Relaxed structures: Bi2O2Te

One point defect at a time was put into Bi2O2Te: Te-on-Bi antisite; Te interstitial. The perfect cell has 25 atoms. Its lattice was held, and the atoms relaxed.

A neutral Te-on-Bi antisite in Bi2O2Te (I4/mmm), 25-atom cell, relaxed in r2SCAN (VASP):
{"group": "I4", "cell": {"a": 8.927, "c": 12.791}, "sites": [["Bi", "2a", 0, 0, 0.4488], ["Bi", "8c", 0.0933, 0.2954, 0.6503], ["Bi", "8c", 0.1013, 0.3098, 0.9504], ["O", "4b", 0, 0.5, 0.0508], ["O", "8c", 0.0911, 0.8147, 0.0516], ["O", "8c", 0.1019, 0.7993, 0.5519], ["Te", "2a", 0, 0, 0.1178], ["Te", "2a", 0, 0, 0.7879], ["Te", "8c", 0.1019, 0.3031, 0.3067]]}

A neutral Te-on-Bi antisite in Bi2O2Te (I4/mmm), 25-atom cell, relaxed in PBE (VASP):
{"group": "I4", "cell": {"a": 8.989, "c": 12.897}, "sites": [["Bi", "2a", 0, 0, 0.4499], ["Bi", "8c", 0.0939, 0.296, 0.6508], ["Bi", "8c", 0.1014, 0.3094, 0.95], ["O", "4b", 0, 0.5, 0.0508], ["O", "8c", 0.092, 0.8134, 0.0519], ["O", "8c", 0.1019, 0.7997, 0.5517], ["Te", "2a", 0, 0, 0.1189], ["Te", "2a", 0, 0, 0.7894], ["Te", "8c", 0.102, 0.303, 0.3057]]}

A neutral Te interstitial in Bi2O2Te (I4/mmm), 25-atom cell, relaxed in r2SCAN (VASP):
{"group": "C2/m", "cell": {"a": 12.625, "b": 12.791, "c": 8.927, "beta": 135.0}, "sites": [["Bi", "4g", 0, 0.1479, 0], ["Bi", "8j", 0.1023, 0.3422, 0.3784], ["Bi", "8j", 0.194, 0.1618, 0.7869], ["O", "4h", 0, 0.253, 0.5], ["O", "8j", 0.1035, 0.2509, 0.9032], ["O", "8j", 0.2051, 0.238, 0.3006], ["Te", "2b", 0, 0.5, 0], ["Te", "2d", 0, 0.5, 0.5], ["Te", "4i", 0.1207, 0, 0.4196], ["Te", "4i", 0.228, 0, 0.0791]]}

A neutral Te interstitial in Bi2O2Te (I4/mmm), 25-atom cell, relaxed in PBE (VASP):
{"group": "C2/m", "cell": {"a": 12.713, "b": 12.897, "c": 8.989, "beta": 135.0}, "sites": [["Bi", "4g", 0, 0.1473, 0], ["Bi", "8j", 0.1021, 0.3425, 0.3774], ["Bi", "8j", 0.1938, 0.1615, 0.786], ["O", "4h", 0, 0.2538, 0.5], ["O", "8j", 0.1032, 0.2509, 0.9035], ["O", "8j", 0.2049, 0.2375, 0.301], ["Te", "2b", 0, 0.5, 0], ["Te", "2d", 0, 0.5, 0.5], ["Te", "4i", 0.1201, 0, 0.4198], ["Te", "4i", 0.2273, 0, 0.0768]]}
